MgAgZn2Se4 (Ama2)

This crystal was derived from MgAgZn2Se4 (I-42m) by rearranging the Zn and Ag atoms into a pattern of space group Ama2.

The geometry is from r2SCAN (our DFT code, 500 eV cutoff) under symmetry constraints. Single-point runs followed with the hybrid HSE06 (our DFT code). Values from PBEsol (our DFT code) and the machine-learned potential SevenNet-l3i5 follow a separate relaxation.

Computing times, on virtual CPUs of a shared AMD EPYC server
Method | k-points | One run
r2SCAN (our DFT code) | 5×5×4 | 2 min on 2 CPUs
r2SCAN (VASP) | 5×5×4 | not given
PBEsol (our DFT code) | 5×5×4 | 3 min on 1 CPU
r2SCAN+SOC (our DFT code) | 5×5×4 | 2.7 min on 6 CPUs
HSE06 (our DFT code) | 5×5×4 | 3.1 min on 12 CPUs
SevenNet-l3i5 | n/a | under 1 s on 1 CPU
One run is the wall time to compute the 16-atom cell from scratch, at fixed geometry with those k-points, plus any analysis of its bands, orbitals and charges, which differs between methods.

HSE06 tends to make a metal's bands too wide and its moments too large, so a GGA is often nearer to measurement. The density of states is a broadened average over interpolated bands, and can be 20% or more from the value at the Fermi level itself.

The crystal is orthorhombic (Ama2). Its primitive cell in fractional coordinates:
a, b, c = 7.138, 7.138, 8.111 Å; α, β, γ = 90°, 90°, 71.01°
Mg 0.4904 0.5087 0
Mg 0.0087 0.9904 0.5
Zn 0.9967 0.4967 0.25
Zn 0.9967 0.4967 0.75
Zn 0 0.0004 0
Zn 0.5004 0.5 0.5
Ag 0.5016 0.0016 0.75
Ag 0.5016 0.0016 0.25
Se 0.1079 0.6331 0
Se 0.6284 0.1381 0.5
Se 0.1152 0.1331 0.2415
Se 0.6331 0.6152 0.7415
Se 0.6381 0.1284 0
Se 0.1331 0.6079 0.5
Se 0.6331 0.6152 0.2585
Se 0.1152 0.1331 0.7585

Property | r2SCAN | HSE06 | PBEsol | SevenNet-l3i5
Formation energy (eV/atom) | −0.731 | n/a | −0.570 | −0.602
Volume per atom (Å³) | 24.43 | n/a | 23.95 | 25.26
Density of states within 0.4 eV of E_F (states/eV per atom) | 0.39 | 0.33 | 0.38 | n/a

It has no band gap in r2SCAN, and the states at the Fermi level are mainly Se p. It has none in HSE06 either.